Relaxed structures: Al4NPAs2

In Al4NPAs2, one P atom in 4 was replaced by Se or Sb. All runs used one cell of 32 atoms, in which the atoms and the lattice relaxed.

Al4NPAs2 (Cm), relaxed in r2SCAN (VASP):
{"group": "Cm", "cell": {"a": 13.775, "b": 3.755, "c": 6.469, "beta": 117.58}, "sites": [["Al", "2a", 0.2457, 0.5, 0.0705], ["Al", "2a", 0.2774, 0, 0.6258], ["Al", "2a", 0.4813, 0.5, 0.6823], ["Al", "2a", 0.4969, 0, 0.1144], ["As", "2a", 0.1977, 0.5, 0.3763], ["As", "2a", 0.4401, 0.5, 0.2621], ["N", "2a", 0.4374, 0, 0.7775], ["P", "2a", 0.1755, 0, 0.8432]]}

Al4NPAs2 (Cm), relaxed in PBEsol (GPAW):
{"group": "Cm", "cell": {"a": 13.732, "b": 3.763, "c": 6.469, "beta": 117.32}, "sites": [["Al", "2a", 0.2459, 0.5, 0.0694], ["Al", "2a", 0.2777, 0, 0.6298], ["Al", "2a", 0.4783, 0.5, 0.6804], ["Al", "2a", 0.4983, 0, 0.1124], ["As", "2a", 0.1992, 0.5, 0.38], ["As", "2a", 0.4414, 0.5, 0.2615], ["N", "2a", 0.4379, 0, 0.7756], ["P", "2a", 0.1733, 0, 0.8429]]}

Sb substituting for P in Al4NPAs2 (Cm), 1 in 4, relaxed in r2SCAN (VASP):
32
Lattice="-3.0213 -3.7954 5.7599 -3.0213 3.7954 5.7599 -10.8807 3.7954 -5.7598" pbc="T T T"
Al -8.796 3.795 -2.213
Al -6.221 1.901 -1.813
Sb -11.079 3.795 -0.919
Al -3.741 0 0.408
Al -10.648 1.748 0.486
Al -10.648 5.843 0.486
Al -7.358 3.795 0.634
Al -7.292 0 0.673
As -1.628 0 1.479
As -8.522 1.881 1.535
As -5.282 0 2.224
As -12.279 1.895 2.176
As -12.279 5.695 2.176
Al -5.034 -1.954 3.607
Al -5.034 1.954 3.607
Al -11.896 3.795 3.603
Al -2.579 0 3.815
Al -9.242 1.895 3.947
N -3.293 -1.968 4.46
N -10.117 0 4.47
N -3.293 1.968 4.46
N -10.148 3.795 4.493
P -14.005 3.795 4.814
P -7.063 -1.899 4.885
P -7.063 1.899 4.885
Al -6.741 0 6.174
Al -3.412 -1.908 6.399
Al -3.412 1.908 6.399
As -4.621 0 7.268
As -11.544 1.915 7.294
As -8.388 0 7.875
Al -5.386 0 9.696

Sb substituting for P in Al4NPAs2 (Cm), 1 in 4, relaxed in PBEsol (GPAW):
32
Lattice="-3.0009 -3.8002 5.7565 -3.0009 3.8002 5.7565 -10.8612 3.8002 -5.7847" pbc="T T T"
Al -8.794 3.8 -2.197
Al -6.243 1.901 -1.831
P -4.062 1.894 -0.878
Sb -11.1 3.8 -0.921
Al -3.717 0 0.409
Al -10.603 1.737 0.459
Al -10.603 5.864 0.459
Al -7.232 0 0.648
Al -7.319 3.8 0.609
As -1.585 0 1.475
As -8.472 1.878 1.518
As -12.236 1.895 2.171
As -12.236 5.705 2.171
As -5.249 0 2.251
Al -5.027 -1.968 3.624
Al -5.027 1.968 3.624
Al -11.854 3.8 3.597
Al -2.612 0 3.791
Al -9.244 1.899 3.926
N -3.262 -1.975 4.435
N -10.071 0 4.442
N -3.262 1.975 4.435
N -10.095 3.8 4.461
P -13.98 3.8 4.765
P -7.063 1.906 4.879
Al -6.698 0 6.154
Al -3.358 -1.906 6.375
Al -3.358 1.906 6.375
As -4.569 0 7.253
As -11.473 1.922 7.275
As -8.344 0 7.87
Al -5.386 0 9.672
